Relaxed structures: CdHg3S2Te2

One point defect at a time was put into CdHg3S2Te2: Cd vacancy; Hg-on-Cd antisite. The perfect cell has 32 atoms. Its lattice was held, and the atoms relaxed.

CdHg3S2Te2 (R3m), relaxed in SG4 (VASP):
{"group": "R3m", "cell": {"a": 4.372, "c": 43.133}, "sites": [["Cd", "3a", 0, 0, 0.7504], ["Hg", "3a", 0, 0, 0.2498], ["Hg", "3a", 0, 0, 0.5085], ["Hg", "3a", 0, 0, 0.9924], ["S", "3a", 0, 0, 0.3092], ["S", "3a", 0, 0, 0.5669], ["Te", "3a", 0, 0, 0.0578], ["Te", "3a", 0, 0, 0.8151]]}

A neutral Cd vacancy in CdHg3S2Te2 (R3m), 32-atom cell, relaxed in r2SCAN (our DFT code):
{"group": "R3m", "cell": {"a": 8.833, "c": 43.374}, "sites": [["Cd", "9b", 0.0124, 0.5062, 0.2523], ["Hg", "3a", 0, 0, 0.0085], ["Hg", "3a", 0, 0, 0.4953], ["Hg", "3a", 0, 0, 0.7507], ["Hg", "9b", 0.1703, 0.3406, 0.3366], ["Hg", "9b", 0.1703, 0.3406, 0.0821], ["Hg", "9b", 0.1793, 0.3585, 0.8249], ["S", "3a", 0, 0, 0.4356], ["S", "3a", 0, 0, 0.6906], ["S", "9b", 0.1673, 0.3345, 0.7669], ["S", "9b", 0.1673, 0.3345, 0.0236], ["Te", "3a", 0, 0, 0.1923], ["Te", "3a", 0, 0, 0.9423], ["Te", "9b", 0.0372, 0.5186, 0.9392], ["Te", "9b", 0.1708, 0.3417, 0.5193]]}

A neutral Cd vacancy in CdHg3S2Te2 (R3m), 32-atom cell, relaxed in PBEsol (our DFT code):
{"group": "R3m", "cell": {"a": 8.738, "c": 43.056}, "sites": [["Cd", "9b", 0.1741, 0.3481, 0.081], ["Hg", "3a", 0, 0, 0.2501], ["Hg", "3a", 0, 0, 0.5056], ["Hg", "3a", 0, 0, 0.9921], ["Hg", "9b", 0.0042, 0.5021, 0.9967], ["Hg", "9b", 0.0044, 0.5022, 0.2509], ["Hg", "9b", 0.024, 0.512, 0.5079], ["S", "3a", 0, 0, 0.31], ["S", "3a", 0, 0, 0.5648], ["S", "9b", 0.001, 0.5005, 0.3098], ["S", "9b", 0.0011, 0.5005, 0.5661], ["Te", "3a", 0, 0, 0.0581], ["Te", "3a", 0, 0, 0.8068], ["Te", "9b", 0.0073, 0.5036, 0.8138], ["Te", "9b", 0.1884, 0.3768, 0.3945]]}

A neutral Cd vacancy in CdHg3S2Te2 (R3m), 32-atom cell, relaxed in SG4 (VASP):
{"group": "R3m", "cell": {"a": 8.745, "c": 43.133}, "sites": [["Cd", "9b", 0.1745, 0.3489, 0.0809], ["Hg", "3a", 0, 0, 0.2501], ["Hg", "3a", 0, 0, 0.5055], ["Hg", "3a", 0, 0, 0.9922], ["Hg", "9b", 0.0041, 0.502, 0.9969], ["Hg", "9b", 0.0045, 0.5022, 0.251], ["Hg", "9b", 0.0247, 0.5124, 0.5079], ["S", "3a", 0, 0, 0.3101], ["S", "3a", 0, 0, 0.5647], ["S", "9b", 0.001, 0.5005, 0.3098], ["S", "9b", 0.0012, 0.5006, 0.566], ["Te", "3a", 0, 0, 0.0581], ["Te", "3a", 0, 0, 0.8065], ["Te", "9b", 0.0077, 0.5038, 0.8137], ["Te", "9b", 0.1894, 0.3788, 0.3946]]}

A neutral Hg-on-Cd antisite in CdHg3S2Te2 (R3m), 32-atom cell, relaxed in r2SCAN (our DFT code):
{"group": "R3m", "cell": {"a": 8.833, "c": 43.374}, "sites": [["Cd", "9b", 0.1667, 0.3335, 0.5832], ["Hg", "3a", 0, 0, 0.0077], ["Hg", "3a", 0, 0, 0.2487], ["Hg", "3a", 0, 0, 0.4916], ["Hg", "3a", 0, 0, 0.7501], ["Hg", "9b", 0.0002, 0.5001, 0.0076], ["Hg", "9b", 0.0003, 0.5001, 0.7503], ["Hg", "9b", 0.0017, 0.5008, 0.4918], ["S", "3a", 0, 0, 0.4331], ["S", "3a", 0, 0, 0.6908], ["S", "9b", 0.0002, 0.5001, 0.4331], ["S", "9b", 0.1667, 0.3334, 0.0242], ["Te", "3a", 0, 0, 0.1842], ["Te", "3a", 0, 0, 0.9422], ["Te", "9b", 0.0002, 0.5001, 0.9421], ["Te", "9b", 0.0005, 0.5003, 0.1849]]}

A neutral Hg-on-Cd antisite in CdHg3S2Te2 (R3m), 32-atom cell, relaxed in PBEsol (our DFT code):
{"group": "R3m", "cell": {"a": 8.738, "c": 43.056}, "sites": [["Cd", "9b", 0.0004, 0.5002, 0.7504], ["Hg", "3a", 0, 0, 0.2498], ["Hg", "3a", 0, 0, 0.5085], ["Hg", "3a", 0, 0, 0.7509], ["Hg", "3a", 0, 0, 0.9922], ["Hg", "9b", 0, 0.5, 0.9923], ["Hg", "9b", 0.1667, 0.3334, 0.5831], ["Hg", "9b", 0.167, 0.334, 0.8418], ["S", "3a", 0, 0, 0.3092], ["S", "3a", 0, 0, 0.5669], ["S", "9b", 0.0001, 0.5, 0.3091], ["S", "9b", 0.1667, 0.3334, 0.9003], ["Te", "3a", 0, 0, 0.0578], ["Te", "3a", 0, 0, 0.8153], ["Te", "9b", 0.0007, 0.5003, 0.0578], ["Te", "9b", 0.1668, 0.3335, 0.1484]]}

A neutral Hg-on-Cd antisite in CdHg3S2Te2 (R3m), 32-atom cell, relaxed in SG4 (VASP):
{"group": "R3m", "cell": {"a": 8.745, "c": 43.133}, "sites": [["Cd", "9b", 0.0004, 0.5002, 0.7504], ["Hg", "3a", 0, 0, 0.2498], ["Hg", "3a", 0, 0, 0.5085], ["Hg", "3a", 0, 0, 0.751], ["Hg", "3a", 0, 0, 0.9922], ["Hg", "9b", 0.1667, 0.3333, 0.3257], ["Hg", "9b", 0.1668, 0.3335, 0.5831], ["Hg", "9b", 0.1671, 0.3342, 0.8417], ["S", "3a", 0, 0, 0.3092], ["S", "3a", 0, 0, 0.5669], ["S", "9b", 0.0001, 0.5, 0.3091], ["S", "9b", 0.1667, 0.3334, 0.9002], ["Te", "3a", 0, 0, 0.0577], ["Te", "3a", 0, 0, 0.8153], ["Te", "9b", 0.0004, 0.5002, 0.0578], ["Te", "9b", 0.1668, 0.3337, 0.1484]]}
